Relaxed structures from a DFT study of interstitial Ta in InN (P63mc)

They can include metastable forms and reference structures, such as a clean host or a free molecule. Learned potentials proposed many of the starting structures, and made any amorphous part.

A periodic cell (In36N36Ta, charge +3), relaxed in HSE06:
73
Lattice="10.6423 0 0 5.3212 9.2165 0 0 0 11.4437" pbc="T T T"
Ta 3.63 4.146 1.641
N 5.271 5.101 2.027
N 7.078 2.068 2.117
N 10.632 2.058 2.095
N 8.809 5.171 2.064
N 7.097 8.133 2.062
N 10.661 8.218 2.148
N 14.189 8.184 2.115
N 3.514 2.287 2.228
N 12.596 4.984 2.214
In 1.695 0.904 2.679
In 10.491 4.108 2.686
In 8.846 1.021 2.792
In 5.332 1.06 2.838
In 7.084 4.088 2.799
In 5.299 7.179 2.797
In 8.89 7.192 2.802
In 12.441 7.178 2.833
In 2.291 3.368 4.044
N 8.898 1.052 4.94
N 1.868 1.221 4.891
N 7.128 4.128 4.941
N 10.842 4.098 4.894
N 5.356 7.196 4.94
N 8.907 7.203 4.947
N 5.367 1.049 4.99
N 12.452 7.214 4.984
In 7.15 2.079 5.649
N 3.495 4.07 5.616
In 8.906 5.158 5.61
In 7.136 8.224 5.608
In 10.673 8.221 5.649
In 10.616 2.047 5.692
In 5.374 5.161 5.653
In 14.234 8.241 5.651
In 3.715 1.87 5.993
In 12.338 5.368 5.976
N 7.134 2.069 7.801
N 10.652 2.069 7.824
N 8.906 5.154 7.763
N 7.132 8.227 7.76
N 10.668 8.217 7.807
N 14.214 8.234 7.805
N 5.388 5.173 7.858
N 3.589 2.012 8.141
N 12.392 5.195 8.114
In 3.588 4.138 8.198
In 1.712 0.994 8.524
In 8.884 1.045 8.526
In 7.156 4.104 8.455
In 10.582 4.082 8.528
In 5.347 7.236 8.455
In 8.897 7.197 8.481
In 5.46 0.991 8.566
In 12.446 7.312 8.57
N 7.157 4.082 10.628
N 5.326 7.253 10.628
N 1.724 1.019 10.694
N 5.397 1.016 10.723
N 8.866 1.039 10.685
N 10.599 4.085 10.697
N 8.897 7.202 10.655
N 12.431 7.257 10.729
In 3.56 1.933 11.009
N 3.568 4.123 11.099
In 12.297 5.216 11.07
In 5.521 5.252 11.151
In 8.863 5.172 11.34
In 7.123 8.188 11.338
In 10.614 2.049 11.375
In 7.134 2.073 11.405
In 10.641 8.211 11.435
In 14.217 8.239 11.403

A periodic cell (In36N36Ta, charge +1), relaxed in HSE06:
73
Lattice="10.6423 0 0 5.3212 9.2165 0 0 0 11.4437" pbc="T T T"
Ta 5.321 9.211 1.742
N 10.648 1.896 2.104
N 6.966 8.268 2.109
N 14.321 8.264 2.111
N 3.589 2.069 2.155
N 7.059 2.071 2.154
N 5.325 5.073 2.152
N 8.868 5.117 2.153
N 12.42 5.117 2.154
N 10.644 8.198 2.156
In 10.642 4.108 2.831
In 8.884 7.156 2.833
In 12.404 7.159 2.832
In 5.324 1.021 2.868
In 3.547 4.096 2.864
In 7.1 4.096 2.866
In 2.02 1.172 3.169
In 8.624 1.177 3.177
In 5.327 6.876 3.169
N 5.323 1.026 5.022
N 3.551 4.093 5.017
N 7.092 4.092 5.022
N 10.644 4.074 4.981
N 8.856 7.174 4.982
N 12.434 7.175 4.981
N 1.808 1.039 5.223
N 8.839 1.038 5.232
N 5.322 7.125 5.225
In 8.87 5.116 5.69
In 12.421 5.117 5.69
In 10.647 8.193 5.691
In 3.621 2.088 5.807
In 7.028 2.088 5.811
In 10.646 2.086 5.799
In 5.324 5.034 5.81
In 7.133 8.17 5.796
In 14.159 8.169 5.799
N 3.588 2.068 7.929
N 7.057 2.067 7.934
N 10.646 2.064 7.948
N 5.322 5.072 7.932
N 8.86 5.113 7.851
N 12.428 5.112 7.851
N 7.115 8.179 7.944
N 10.644 8.202 7.852
N 14.174 8.178 7.949
In 1.81 1.039 8.506
In 8.835 1.04 8.503
In 10.642 4.14 8.537
In 5.323 7.123 8.504
In 8.91 7.14 8.54
In 12.375 7.14 8.54
In 5.321 1.005 8.617
In 3.534 4.1 8.616
In 7.108 4.1 8.617
N 1.831 1.053 10.674
N 8.82 1.052 10.672
N 10.644 4.138 10.713
N 5.324 7.113 10.671
N 8.908 7.148 10.718
N 12.382 7.148 10.719
N 5.325 1.02 10.775
N 3.545 4.101 10.775
N 7.101 4.099 10.775
In 10.648 2.083 11.137
In 7.13 8.176 11.139
In 14.163 8.175 11.135
In 3.562 2.055 11.425
In 7.092 2.054 11.425
In 5.326 5.115 11.422
In 8.867 5.118 11.43
In 12.423 5.117 11.429
In 10.646 8.2 11.43

A periodic cell (In36N36Ta, charge +5), relaxed in DD-RSH-CAM:
73
Lattice="10.6423 0 0 5.3212 9.2165 0 0 0 11.4437" pbc="T T T"
Ta 3.614 4.146 1.693
N 5.272 5.104 2.034
N 7.077 2.068 2.114
N 10.646 2.059 2.106
N 8.805 5.173 2.058
N 7.101 8.127 2.058
N 10.659 8.219 2.148
N 14.19 8.187 2.113
N 3.497 2.301 2.313
N 12.591 4.981 2.281
In 1.703 0.894 2.678
In 10.486 4.116 2.673
In 8.848 1.025 2.789
In 5.335 1.061 2.844
In 7.081 4.093 2.79
In 5.3 7.176 2.791
In 8.89 7.192 2.799
In 12.442 7.188 2.84
In 2.274 3.368 4.059
N 8.897 1.054 4.938
N 1.866 1.23 4.888
N 7.135 4.13 4.934
N 10.859 4.091 4.878
N 5.357 7.206 4.936
N 8.913 7.205 4.948
N 5.379 1.046 4.993
N 12.453 7.23 4.989
N 3.49 4.074 5.644
In 5.38 5.168 5.637
In 8.898 5.163 5.613
In 7.134 8.214 5.611
In 10.609 2.044 5.691
In 7.153 2.082 5.651
In 10.677 8.225 5.655
In 14.236 8.248 5.654
In 3.721 1.855 5.982
In 12.326 5.388 5.971
N 7.135 2.067 7.803
N 10.648 2.066 7.82
N 8.904 5.15 7.762
N 5.392 5.173 7.84
N 7.128 8.221 7.759
N 10.667 8.214 7.812
N 14.215 8.234 7.808
N 3.586 2.002 8.135
In 3.585 4.133 8.088
N 12.385 5.194 8.117
In 1.704 0.99 8.518
In 8.883 1.045 8.529
In 7.149 4.103 8.453
In 10.577 4.076 8.526
In 5.343 7.229 8.455
In 8.898 7.197 8.479
In 5.463 0.99 8.563
In 12.448 7.314 8.57
N 7.154 4.082 10.625
N 5.329 7.249 10.627
N 1.728 1.015 10.692
N 5.395 1.019 10.727
N 8.875 1.041 10.692
N 10.603 4.081 10.7
N 8.903 7.2 10.651
N 12.436 7.254 10.734
In 3.558 1.95 10.95
In 12.316 5.203 11.014
N 3.56 4.114 11.159
In 5.515 5.247 11.163
In 8.862 5.172 11.332
In 7.127 8.182 11.333
In 10.623 2.049 11.38
In 7.136 2.073 11.401
In 10.641 8.209 11.433
In 14.221 8.237 11.401

A periodic cell (In36N36Ta, charge +4, net moment 1 μB), relaxed in DD-RSH-CAM:
73
Lattice="10.6423 0 0 5.3212 9.2165 0 0 0 11.4437" pbc="T T T"
In 7.268 1.833 0.259
In 5.227 5.364 0.265
N 3.555 2.042 2.128
N 10.668 2.039 2.106
N 8.931 5.149 2.145
N 12.448 5.125 2.065
N 7.11 8.206 2.106
N 10.67 8.208 2.066
N 14.211 8.197 2.116
N 7.128 1.977 2.392
In 7.123 4.102 2.403
N 5.285 5.171 2.401
In 1.781 1.019 2.824
In 5.268 0.98 2.836
In 3.485 4.056 2.833
In 10.691 4.076 2.751
In 8.885 7.209 2.752
In 12.439 7.173 2.774
In 8.981 0.977 2.879
In 5.345 7.281 2.875
N 10.694 4.054 4.923
N 8.866 7.223 4.924
N 12.439 7.173 4.945
N 1.769 1.012 4.986
N 5.273 0.995 5.008
N 8.928 0.993 5.04
N 3.502 4.056 5.006
N 5.333 7.223 5.038
In 7.097 1.899 5.41
In 5.204 5.182 5.38
N 7.106 4.097 5.464
In 9.056 5.22 5.456
In 12.401 5.146 5.63
In 10.664 8.155 5.629
In 3.515 2.022 5.68
In 10.676 2.046 5.701
In 7.118 8.211 5.702
In 14.181 8.177 5.728
Ta 7.172 4.129 7.43
N 3.542 2.037 7.849
N 8.821 5.082 7.785
N 12.342 5.151 7.798
N 10.641 8.101 7.797
N 10.628 2.044 7.857
N 7.092 8.163 7.859
N 14.199 8.185 7.886
N 7.057 2.253 7.974
N 5.491 4.956 7.995
In 5.237 0.865 8.42
In 3.374 4.089 8.422
In 1.75 0.999 8.541
In 10.625 4.066 8.539
In 8.845 7.153 8.539
In 12.429 7.167 8.549
In 8.887 1.026 8.572
In 5.341 7.162 8.577
In 5.8 3.343 9.79
N 5.408 1.212 10.615
N 3.747 4.071 10.624
N 1.796 1.028 10.691
N 8.923 1.018 10.717
N 10.672 4.104 10.683
N 5.349 7.205 10.722
N 8.9 7.18 10.683
N 12.451 7.182 10.698
In 3.51 2.02 11.441
In 10.689 2.054 11.396
N 7.028 4.049 11.371
In 8.916 5.141 11.385
In 12.442 5.135 11.36
In 7.132 8.218 11.397
In 10.675 8.197 11.362
In 14.219 8.203 11.403

A periodic cell (In36N36Ta, charge +3), relaxed in DD-RSH-CAM:
73
Lattice="10.6423 0 0 5.3212 9.2165 0 0 0 11.4437" pbc="T T T"
Ta 3.628 4.147 1.645
N 5.27 5.1 2.026
N 7.078 2.068 2.117
N 10.635 2.059 2.097
N 8.806 5.172 2.063
N 7.097 8.13 2.061
N 14.188 8.185 2.115
N 3.508 2.294 2.245
N 12.598 4.977 2.229
N 10.661 8.218 2.151
In 1.697 0.902 2.675
In 10.49 4.111 2.681
In 8.846 1.022 2.791
In 5.331 1.062 2.84
In 7.082 4.088 2.798
In 5.298 7.178 2.797
In 8.891 7.193 2.802
In 12.442 7.177 2.836
In 2.289 3.368 4.048
N 8.898 1.052 4.939
N 1.869 1.23 4.885
N 7.128 4.129 4.941
N 10.854 4.095 4.887
N 5.355 7.196 4.94
N 8.909 7.204 4.947
N 5.367 1.05 4.994
N 12.453 7.214 4.987
In 7.15 2.078 5.649
N 3.491 4.068 5.627
In 8.907 5.158 5.607
In 7.137 8.224 5.605
In 10.675 8.222 5.647
In 10.616 2.047 5.689
In 5.374 5.16 5.654
In 14.234 8.241 5.651
In 3.715 1.871 5.997
In 12.339 5.368 5.981
N 7.135 2.07 7.801
N 10.653 2.069 7.821
N 8.908 5.154 7.76
N 7.132 8.228 7.757
N 10.668 8.217 7.806
N 14.215 8.235 7.805
N 5.39 5.174 7.859
N 12.392 5.195 8.125
N 3.589 2.011 8.151
In 3.589 4.138 8.193
In 1.71 0.993 8.524
In 8.884 1.045 8.524
In 7.158 4.104 8.453
In 10.58 4.08 8.529
In 5.348 7.237 8.453
In 8.898 7.198 8.477
In 5.462 0.99 8.567
In 12.446 7.314 8.571
N 7.156 4.082 10.626
N 5.325 7.253 10.626
N 1.721 1.017 10.695
N 5.398 1.016 10.724
N 8.866 1.039 10.685
N 10.596 4.083 10.7
N 8.898 7.203 10.653
N 12.431 7.258 10.73
In 3.559 1.934 10.992
N 3.565 4.12 11.106
In 5.518 5.25 11.149
In 12.299 5.215 11.052
In 8.86 5.173 11.338
In 7.123 8.185 11.336
In 10.612 2.048 11.376
In 7.134 2.073 11.404
In 10.641 8.211 11.436
In 14.217 8.238 11.402

A periodic cell (In36N36Ta, charge +1), relaxed in DD-RSH-CAM:
73
Lattice="10.6423 0 0 5.3212 9.2165 0 0 0 11.4437" pbc="T T T"
Ta 5.321 9.211 1.74
N 10.648 1.889 2.106
N 6.96 8.272 2.109
N 14.326 8.268 2.111
N 3.59 2.07 2.156
N 7.057 2.072 2.155
N 5.325 5.072 2.153
N 8.867 5.116 2.153
N 12.42 5.117 2.154
N 10.644 8.198 2.156
In 10.642 4.106 2.829
In 8.882 7.157 2.83
In 12.405 7.159 2.829
In 5.324 1.021 2.867
In 3.547 4.096 2.862
In 7.1 4.096 2.865
In 2.022 1.173 3.172
In 8.622 1.178 3.18
In 5.327 6.874 3.172
N 5.324 1.026 5.022
N 3.552 4.093 5.017
N 7.092 4.092 5.022
N 10.644 4.072 4.979
N 8.855 7.175 4.98
N 12.435 7.175 4.979
N 1.809 1.04 5.227
N 8.838 1.039 5.236
N 5.323 7.124 5.229
In 8.87 5.116 5.688
In 12.421 5.117 5.688
In 10.647 8.193 5.689
In 3.622 2.088 5.809
In 7.027 2.088 5.813
In 10.647 2.086 5.801
In 5.324 5.034 5.811
In 7.133 8.17 5.797
In 14.16 8.17 5.801
N 8.859 5.112 7.85
N 12.428 5.112 7.85
N 3.588 2.068 7.931
N 7.056 2.067 7.935
N 10.645 2.064 7.949
N 5.322 5.072 7.933
N 7.115 8.179 7.946
N 10.643 8.202 7.851
N 14.173 8.178 7.951
In 1.811 1.04 8.507
In 8.834 1.04 8.505
In 10.642 4.14 8.535
In 5.323 7.123 8.505
In 8.91 7.139 8.538
In 12.374 7.139 8.538
In 5.321 1.004 8.617
In 3.534 4.1 8.617
In 7.108 4.1 8.618
N 1.83 1.052 10.675
N 8.821 1.051 10.673
N 10.644 4.141 10.711
N 5.324 7.115 10.671
N 8.911 7.146 10.716
N 12.379 7.146 10.716
N 5.326 1.02 10.776
N 3.546 4.101 10.775
N 7.101 4.099 10.776
In 10.648 2.087 11.134
In 7.134 8.175 11.135
In 14.159 8.173 11.131
In 3.561 2.055 11.424
In 7.093 2.054 11.425
In 5.326 5.116 11.422
In 8.867 5.117 11.43
In 12.424 5.117 11.428
In 10.646 8.201 11.429
